Relaxed structures: W4Se5S3

Biaxial strain was applied to W4Se5S3 in the (100) plane. Positive strain is tensile. Indices refer to the conventional cell of the ordered crystal (Cm). On the hexagonal axes of the simpler crystal in which S and Se aren't told apart, (100) is of the type {0001}. The atoms and the rest of the lattice relaxed, so that the only stress is the imposed one.

W4Se5S3 (Cm), -1.2% biaxial strain in the (100) plane, relaxed in PBE+D3(BJ):
{"group": "Cm", "cell": {"a": 25.862, "b": 3.193, "c": 5.52, "beta": 101.71}, "sites": [["S", "2a", 0.0636, 0.5, 0.238], ["S", "2a", 0.1854, 0, 0.8542], ["S", "2a", 0.4378, 0, 0.7627], ["Se", "2a", 0.0557, 0, 0.7325], ["Se", "2a", 0.1928, 0.5, 0.3621], ["Se", "2a", 0.3083, 0, 0.6397], ["Se", "2a", 0.3091, 0.5, 0.1397], ["Se", "2a", 0.4448, 0.5, 0.2687], ["W", "2a", 0.1243, 0, 0.4636], ["W", "2a", 0.1245, 0.5, 0.963], ["W", "2a", 0.3768, 0.5, 0.5397], ["W", "2a", 0.3768, 0, 0.036]]}

W4Se5S3 (Cm), -2.4% biaxial strain in the (100) plane, relaxed in PBE+D3(BJ):
{"group": "Cm", "cell": {"a": 25.96, "b": 3.154, "c": 5.453, "beta": 101.51}, "sites": [["S", "2a", 0.0633, 0.5, 0.2378], ["S", "2a", 0.1857, 0, 0.8546], ["S", "2a", 0.4381, 0, 0.7629], ["Se", "2a", 0.0555, 0, 0.7324], ["Se", "2a", 0.1931, 0.5, 0.3624], ["Se", "2a", 0.3081, 0, 0.6396], ["Se", "2a", 0.3087, 0.5, 0.1393], ["Se", "2a", 0.4451, 0.5, 0.2688], ["W", "2a", 0.1243, 0, 0.4637], ["W", "2a", 0.1245, 0.5, 0.963], ["W", "2a", 0.3768, 0.5, 0.5393], ["W", "2a", 0.3768, 0, 0.0364]]}

W4Se5S3 (Cm), -3.6% biaxial strain in the (100) plane, relaxed in PBE+D3(BJ):
{"group": "Cm", "cell": {"a": 26.071, "b": 3.115, "c": 5.386, "beta": 101.35}, "sites": [["S", "2a", 0.063, 0.5, 0.2373], ["S", "2a", 0.186, 0, 0.8549], ["S", "2a", 0.4383, 0, 0.7634], ["Se", "2a", 0.0552, 0, 0.7319], ["Se", "2a", 0.1934, 0.5, 0.3627], ["Se", "2a", 0.3079, 0, 0.6393], ["Se", "2a", 0.3084, 0.5, 0.1388], ["Se", "2a", 0.4455, 0.5, 0.2693], ["W", "2a", 0.1243, 0, 0.4636], ["W", "2a", 0.1245, 0.5, 0.9629], ["W", "2a", 0.3768, 0.5, 0.5389], ["W", "2a", 0.3768, 0, 0.0369]]}

W4Se5S3 (Cm), -3.6% biaxial strain in the (100) plane, other dimensions held, relaxed in PBE+D3(BJ):
{"group": "Cm", "cell": {"a": 25.734, "b": 3.115, "c": 5.386, "beta": 101.5}, "sites": [["S", "2a", 0.0622, 0.5, 0.2361], ["S", "2a", 0.1868, 0, 0.8553], ["S", "2a", 0.4391, 0, 0.7645], ["Se", "2a", 0.0544, 0, 0.7311], ["Se", "2a", 0.1941, 0.5, 0.3632], ["Se", "2a", 0.3071, 0, 0.639], ["Se", "2a", 0.3075, 0.5, 0.1382], ["Se", "2a", 0.4463, 0.5, 0.2702], ["W", "2a", 0.1243, 0, 0.4633], ["W", "2a", 0.1245, 0.5, 0.9626], ["W", "2a", 0.3768, 0.5, 0.5392], ["W", "2a", 0.3768, 0, 0.0372]]}
